Relaxed structures: CaSi2

The amount of Sc in CaSi2 was varied, by putting it in place of one Ca atom in cells of 24 and 12 atoms. In each cell the atoms and the lattice relaxed.

CaSi2 (R-3m), relaxed in SCAN (VASP):
{"group": "R-3m", "cell": {"a": 3.851, "c": 30.411}, "sites": [["Ca", "6c", 0, 0, 0.0804], ["Si", "6c", 0, 0, 0.1823], ["Si", "6c", 0, 0, 0.3469]]}

CaSi2 (R-3m), relaxed in vdW-DF-C09 (SIESTA):
{"group": "R-3m", "cell": {"a": 3.873, "c": 29.868}, "sites": [["Ca", "6c", 0, 0, 0.0799], ["Si", "6c", 0, 0, 0.1834], ["Si", "6c", 0, 0, 0.3475]]}

Sc substituting for Ca in CaSi2 (R-3m), 12.5% Sc, relaxed in PBEsol (VASP):
{"group": "R3m", "cell": {"a": 7.699, "c": 29.089}, "sites": [["Ca", "3a", 0, 0, 0.0795], ["Ca", "9b", 0.0011, 0.5005, 0.9215], ["Ca", "9b", 0.0041, 0.502, 0.0785], ["Sc", "3a", 0, 0, 0.9204], ["Si", "3a", 0, 0, 0.1836], ["Si", "3a", 0, 0, 0.3404], ["Si", "3a", 0, 0, 0.6541], ["Si", "3a", 0, 0, 0.8179], ["Si", "9b", 0.0096, 0.5048, 0.6514], ["Si", "9b", 0.1671, 0.3342, 0.6794], ["Si", "9b", 0.1679, 0.3358, 0.1517], ["Si", "9b", 0.1694, 0.3387, 0.5188]]}

Sc substituting for Ca in CaSi2 (R-3m), 12.5% Sc, relaxed in SCAN (VASP):
{"group": "R3m", "cell": {"a": 7.693, "c": 29.628}, "sites": [["Ca", "3a", 0, 0, 0.0801], ["Ca", "9b", 0.0011, 0.5005, 0.9211], ["Ca", "9b", 0.0036, 0.5018, 0.0793], ["Sc", "3a", 0, 0, 0.919], ["Si", "3a", 0, 0, 0.183], ["Si", "3a", 0, 0, 0.3404], ["Si", "3a", 0, 0, 0.654], ["Si", "3a", 0, 0, 0.8184], ["Si", "9b", 0.0104, 0.5052, 0.6513], ["Si", "9b", 0.1671, 0.3341, 0.6797], ["Si", "9b", 0.1676, 0.3353, 0.1521], ["Si", "9b", 0.1688, 0.3377, 0.5182]]}

Sc substituting for Ca in CaSi2 (R-3m), 12.5% Sc, relaxed in vdW-DF-C09 (SIESTA):
{"group": "R3m", "cell": {"a": 7.737, "c": 29.143}, "sites": [["Ca", "3a", 0, 0, 0.0799], ["Ca", "9b", 0.0013, 0.5006, 0.9213], ["Ca", "9b", 0.0046, 0.5023, 0.0789], ["Sc", "3a", 0, 0, 0.9198], ["Si", "3a", 0, 0, 0.184], ["Si", "3a", 0, 0, 0.341], ["Si", "3a", 0, 0, 0.6532], ["Si", "3a", 0, 0, 0.817], ["Si", "9b", 0.0104, 0.5052, 0.6506], ["Si", "9b", 0.167, 0.334, 0.6804], ["Si", "9b", 0.168, 0.336, 0.1511], ["Si", "9b", 0.1695, 0.3389, 0.5193]]}

Sc substituting for Ca in CaSi2 (R-3m), 25% Sc, relaxed in PBEsol (VASP):
12
Lattice="1.9204 -3.3262 0 -1.9204 -3.3262 0 -1.9204 1.1087 -19.0599" pbc="T T T"
Si -1.92 -3.326 -18.985
Ca 0 -2.217 -17.047
Si -1.92 -1.109 -14.923
Si 0 -2.217 -13.955
Ca -1.92 -1.109 -11.849
Si -1.92 -3.326 -9.856
Si 0 -2.217 -9.05
Ca 0 -4.435 -7.081
Si -1.92 -3.326 -4.971
Si 0 -4.435 -3.962
Sc -1.92 -3.326 -2.158
Si 0 -2.217 -0.523

Sc substituting for Ca in CaSi2 (R-3m), 25% Sc, relaxed in SCAN (VASP):
12
Lattice="1.9183 -3.3226 0 -1.9183 -3.3226 0 -1.9183 1.1075 -19.4037" pbc="T T T"
Si -1.918 -3.323 -19.319
Ca 0 -2.215 -17.317
Si -1.918 -1.108 -15.159
Si 0 -2.215 -14.204
Ca -1.918 -1.108 -12.063
Si -1.918 -3.323 -10.021
Si 0 -2.215 -9.208
Ca 0 -4.43 -7.205
Si -1.918 -3.323 -5.065
Si 0 -4.43 -4.078
Sc -1.918 -3.323 -2.239
Si 0 -2.215 -0.545

Sc substituting for Ca in CaSi2 (R-3m), 25% Sc, relaxed in vdW-DF-C09 (SIESTA):
12
Lattice="1.9295 -3.3421 0 -1.9295 -3.3421 0 -1.9295 1.114 -19.0889" pbc="T T T"
Si -1.93 -3.342 -18.975
Ca 0 -2.228 -17.061
Si -1.93 -1.114 -14.962
Si 0 -2.228 -13.96
Ca -1.93 -1.114 -11.877
Si -1.93 -3.342 -9.897
Si 0 -2.228 -9.048
Ca 0 -4.456 -7.09
Si -1.93 -3.342 -5.002
Si 0 -4.456 -3.963
Sc -1.93 -3.342 -2.165
Si 0 -2.228 -0.535
